Computed properties of Ba3SrZr2O8 (Amm2)

Ba3SrZr2O8 was modelled from Sr2ZrO4 (I4/mmm) by replacing 75% of the Sr by Ba in an ordered pattern.

VASP relaxed the cell in r2SCAN, with PBE PAW potentials (O, Sr_sv, Zr_sv, Ba_sv_GW), a 520 eV cutoff, Gaussian smearing of 0.02 eV. That geometry also served for the hybrid HSE06@PBE (GPAW). A copy was also relaxed with PBEsol (VASP).

Computing times, on virtual CPUs of a shared server
Method | k-points | One run
r2SCAN (VASP) | 4×4×4 | not given
r2SCAN (GPAW) | 4×4×4 | 8.6 min on 8 CPUs
PBEsol (VASP) | 4×4×4 | not given
mBJ (VASP) | 4×4×4 | not given
HSE06@PBE (GPAW) | 2×3×3 | 5.4 min on 6 CPUs
One run is the wall time to compute the 14-atom cell from scratch, at fixed geometry with those k-points, plus any analysis of its bands, orbitals and charges, which differs between methods.

The HSE06@PBE k-mesh misses a band edge, which was reached by a step of 0.10 eV along the r2SCAN bands.

The crystal is orthorhombic (Amm2). Its primitive cell in extended XYZ format, in Å:
14
Lattice="0 0 -5.9105 -5.9101 0 0 2.9551 6.6511 0" pbc="T T T"
O -2.955 2.095 -2.955
O 0 2.123 0
O -2.955 4.562 0
O 0 4.481 -2.955
O -4.446 0.028 -1.494
O -1.464 0.028 -4.417
O -1.464 0.028 -1.494
O -4.446 0.028 -4.417
Ba -2.955 4.668 -2.955
Ba 0 4.675 0
Ba -2.955 1.973 0
Sr 0 1.906 -2.955
Zr 0 0.017 0
Zr 0 6.644 -2.955

Method | Band gap (eV) | Formation energy (eV/atom) | Volume per atom (Å³)
r2SCAN | 3.66 | −3.426 | 16.60
HSE06@PBE | 5.05 | n/a | n/a
PBEsol | 3.04 | −3.217 | 16.26

In r2SCAN the valence edge is mainly O p; the conduction edge is mainly Zr d.

At 0 K, the machine-learned potential SevenNet-0 finds it unstable, with imaginary vibration at the zone centre (down to 100i cm⁻¹). Its r2SCAN energy of mixing from Sr2ZrO4 and Ba2ZrO4 in the I4/mmm structure is +7 meV/atom.